Computed properties of Y2ScAlN4 (Pmmm)

Y2ScAlN4 was modelled from Y2ScGaN4 (Pmmm; itself made from ScN by substitution) by replacing Ga by Al.

r2SCAN: meta-GGA DFT (VASP), gave the structure
HSE06: hybrid DFT (VASP), at the r2SCAN geometry
PBEsol: plane-wave DFT (Quantum ESPRESSO), relaxed for itself

Computing times, on virtual CPUs of a shared Intel Xeon server
Method | k-points | One run
r2SCAN (VASP) | 8×6×4 | not given
PBEsol (Quantum ESPRESSO) | 8×6×4 | 2.7 min on 2 CPUs
r2SCAN+rVV10 (VASP) | 8×6×4 | not given
HSE06 (VASP) | 4×3×2 | not given
Hartree-Fock (VASP) | 4×3×2 | not given
One run is the wall time to compute the 8-atom cell from scratch, at fixed geometry with those k-points, plus any analysis of its bands, orbitals and charges, which differs between methods.

A machine-learned potential finds that this structure, once disturbed, distorts and gains at least 42 meV per atom.

data_Y2ScAlN4
_symmetry_space_group_name_H-M 'Pmmm'
_symmetry_Int_Tables_number 47
_cell_length_a 3.289
_cell_length_b 4.663
_cell_length_c 6.568
_cell_angle_alpha 90
_cell_angle_beta 90
_cell_angle_gamma 90
loop_
_atom_site_label
_atom_site_fract_x
_atom_site_fract_y
_atom_site_fract_z
N1 0 0.5 0.264
N2 0.5 0 0.5
N3 0.5 0 0
Sc1 0.5 0.5 0
Al1 0.5 0.5 0.5
Y1 0 0 0.2553

Property | Method and value
Band gap (eV) | r2SCAN gives 0.82, HSE06 gives 1.47, PBEsol gives 0.31
Formation energy (eV/atom) | r2SCAN gives −1.644, PBEsol gives −1.539
Volume per atom (Å³) | r2SCAN gives 12.59, PBEsol gives 12.36
Harmonic-mean electron mass (m_e) | PBEsol gives 0.188
Harmonic-mean hole mass (m_e) | r2SCAN gives 0.36, PBEsol gives 0.30

In r2SCAN the gap is direct; the valence edge is mainly N p; the conduction edge is mainly Y d and Sc d. Hartree-Fock typically makes a semiconductor's gap 5.9 eV too wide. Hartree-Fock in the program VASP disagrees on the band gap, giving 8.52 eV. RPA@r2SCAN in the program VASP has no result, as it didn't converge within the allowed steps.

At 0 K, the machine-learned potential PET-MAD-S 1.6 finds it unstable, with imaginary vibration at the zone centre (down to 311i cm⁻¹).